Relaxed structures: VFe2Sn

In VFe2Sn, every Fe atom was replaced by Cr, Mn, Co or Ni. Each began in the structure of VFe2Sn, and the atoms and the lattice relaxed within its symmetry.

VFe2Sn (Fm-3m), spin-polarized, not the ground state, relaxed in PBEsol (VASP):
{"group": "Fm-3m", "cell": {"a": 5.901}, "sites": [["Fe", "8c", 0.25, 0.25, 0.25], ["Sn", "4b", 0, 0, 0.5], ["V", "4a", 0, 0, 0]]}

VFe2Sn (Fm-3m), spin-polarized, not the ground state, relaxed in r2SCAN (VASP) (doubtful):
{"group": "Fm-3m", "cell": {"a": 6.091}, "sites": [["Fe", "8c", 0.25, 0.25, 0.25], ["Sn", "4b", 0, 0, 0.5], ["V", "4a", 0, 0, 0]]}

VCr2Sn (Fm-3m), spin-polarized, relaxed in r2SCAN (VASP) (doubtful):
{"group": "Fm-3m", "cell": {"a": 6.225}, "sites": [["Cr", "8c", 0.25, 0.25, 0.25], ["Sn", "4b", 0, 0, 0.5], ["V", "4a", 0, 0, 0]]}

VCr2Sn (Fm-3m), spin-polarized, relaxed in LDA (CP2K) (doubtful):
{"group": "Fm-3m", "cell": {"a": 6.029}, "sites": [["Cr", "8c", 0.25, 0.25, 0.25], ["Sn", "4b", 0, 0, 0.5], ["V", "4a", 0, 0, 0]]}

VNi2Sn (Fm-3m), spin-polarized, unstable to distortion according to a learned potential, relaxed in PBEsol (VASP):
{"group": "Fm-3m", "cell": {"a": 5.964}, "sites": [["Ni", "8c", 0.25, 0.25, 0.25], ["Sn", "4b", 0, 0, 0.5], ["V", "4a", 0, 0, 0]]}
